Relaxed structures: FeSi

In FeSi, one Fe atom in 16 was replaced by Ge or In. All runs used one cell of 32 atoms, in which the atoms and the lattice relaxed.

FeSi (P213), relaxed in BEEF-vdW (VASP):
{"group": "P2_13", "cell": {"a": 4.447}, "sites": [["Fe", "4a", 0.1129, 0.8871, 0.3871], ["Si", "4a", 0.0912, 0.4088, 0.5912]]}

Ge substituting for Fe in FeSi (P213), 1 in 16, spin-polarized, relaxed in PBEsol (our DFT code):
{"group": "R3", "cell": {"a": 12.488, "c": 7.722}, "sites": [["Fe", "9b", 0.0025, 0.4978, 0.1145], ["Fe", "9b", 0.0084, 0.1307, 0.629], ["Fe", "9b", 0.0125, 0.6317, 0.6331], ["Fe", "9b", 0.0356, 0.2028, 0.965], ["Fe", "9b", 0.1798, 0.4664, 0.9668], ["Ge", "3a", 0, 0, 0.0894], ["Si", "3a", 0, 0, 0.415], ["Si", "9b", 0.0503, 0.3521, 0.1968], ["Si", "9b", 0.058, 0.8492, 0.2076], ["Si", "9b", 0.1437, 0.6958, 0.1948], ["Si", "9b", 0.146, 0.1242, 0.8446], ["Si", "9b", 0.1657, 0.3352, 0.7464]]}

Ge substituting for Fe in FeSi (P213), 1 in 16, spin-polarized, relaxed in BEEF-vdW (VASP):
{"group": "R3", "cell": {"a": 12.613, "c": 7.8}, "sites": [["Fe", "9b", 0.0026, 0.4977, 0.1146], ["Fe", "9b", 0.0083, 0.1306, 0.629], ["Fe", "9b", 0.0128, 0.6317, 0.6334], ["Fe", "9b", 0.0354, 0.2029, 0.9649], ["Fe", "9b", 0.1799, 0.4665, 0.9668], ["Ge", "3a", 0, 0, 0.0889], ["Si", "3a", 0, 0, 0.4144], ["Si", "9b", 0.0501, 0.3518, 0.1966], ["Si", "9b", 0.0579, 0.8491, 0.2079], ["Si", "9b", 0.1437, 0.696, 0.1949], ["Si", "9b", 0.1461, 0.1245, 0.8445], ["Si", "9b", 0.1656, 0.335, 0.7463]]}

Ge substituting for Fe in FeSi (P213), 1 in 16, spin-polarized, relaxed in r2SCAN (our DFT code) (doubtful):
{"group": "R3", "cell": {"a": 12.551, "c": 7.753}, "sites": [["Fe", "9b", 0.0065, 0.4986, 0.1168], ["Fe", "9b", 0.0113, 0.6331, 0.6367], ["Fe", "9b", 0.013, 0.1338, 0.63], ["Fe", "9b", 0.036, 0.2028, 0.9636], ["Fe", "9b", 0.1812, 0.4667, 0.9663], ["Ge", "3a", 0, 0, 0.0794], ["Si", "3a", 0, 0, 0.408], ["Si", "9b", 0.0482, 0.347, 0.193], ["Si", "9b", 0.0569, 0.85, 0.2082], ["Si", "9b", 0.1468, 0.7022, 0.1965], ["Si", "9b", 0.1508, 0.1296, 0.8456], ["Si", "9b", 0.1675, 0.8294, 0.7475]]}

In substituting for Fe in FeSi (P213), 1 in 16, spin-polarized, relaxed in PBEsol (our DFT code):
{"group": "R3", "cell": {"a": 12.556, "c": 7.777}, "sites": [["Fe", "9b", 0.0012, 0.4988, 0.1155], ["Fe", "9b", 0.0085, 0.1324, 0.6302], ["Fe", "9b", 0.0103, 0.63, 0.6316], ["Fe", "9b", 0.0371, 0.2088, 0.9591], ["Fe", "9b", 0.1768, 0.4645, 0.9709], ["In", "3a", 0, 0, 0.0999], ["Si", "3a", 0, 0, 0.4257], ["Si", "9b", 0.0487, 0.3529, 0.1978], ["Si", "9b", 0.0656, 0.8479, 0.2046], ["Si", "9b", 0.1446, 0.6941, 0.1936], ["Si", "9b", 0.1456, 0.1251, 0.8423], ["Si", "9b", 0.1674, 0.3386, 0.7459]]}

In substituting for Fe in FeSi (P213), 1 in 16, spin-polarized, relaxed in BEEF-vdW (VASP):
{"group": "R3", "cell": {"a": 12.689, "c": 7.86}, "sites": [["Fe", "9b", 0.001, 0.499, 0.1156], ["Fe", "9b", 0.0086, 0.1328, 0.6303], ["Fe", "9b", 0.0103, 0.6298, 0.6317], ["Fe", "9b", 0.0371, 0.2089, 0.959], ["Fe", "9b", 0.1766, 0.4644, 0.971], ["In", "3a", 0, 0, 0.1002], ["Si", "3a", 0, 0, 0.4264], ["Si", "9b", 0.0484, 0.353, 0.198], ["Si", "9b", 0.0665, 0.8477, 0.2043], ["Si", "9b", 0.1448, 0.694, 0.1939], ["Si", "9b", 0.1455, 0.1253, 0.8416], ["Si", "9b", 0.1673, 0.3387, 0.7456]]}

In substituting for Fe in FeSi (P213), 1 in 16, spin-polarized, relaxed in r2SCAN (our DFT code) (doubtful):
{"group": "R3", "cell": {"a": 12.643, "c": 7.787}, "sites": [["Fe", "9b", 0.0027, 0.4973, 0.1148], ["Fe", "9b", 0.0096, 0.6319, 0.6343], ["Fe", "9b", 0.0097, 0.1347, 0.6318], ["Fe", "9b", 0.0375, 0.2099, 0.9605], ["Fe", "9b", 0.1796, 0.4667, 0.9691], ["In", "3a", 0, 0, 0.0969], ["Si", "3a", 0, 0, 0.4286], ["Si", "9b", 0.0455, 0.3479, 0.1926], ["Si", "9b", 0.0662, 0.8462, 0.2027], ["Si", "9b", 0.1455, 0.6959, 0.1948], ["Si", "9b", 0.1494, 0.1309, 0.8447], ["Si", "9b", 0.1693, 0.8281, 0.7462]]}
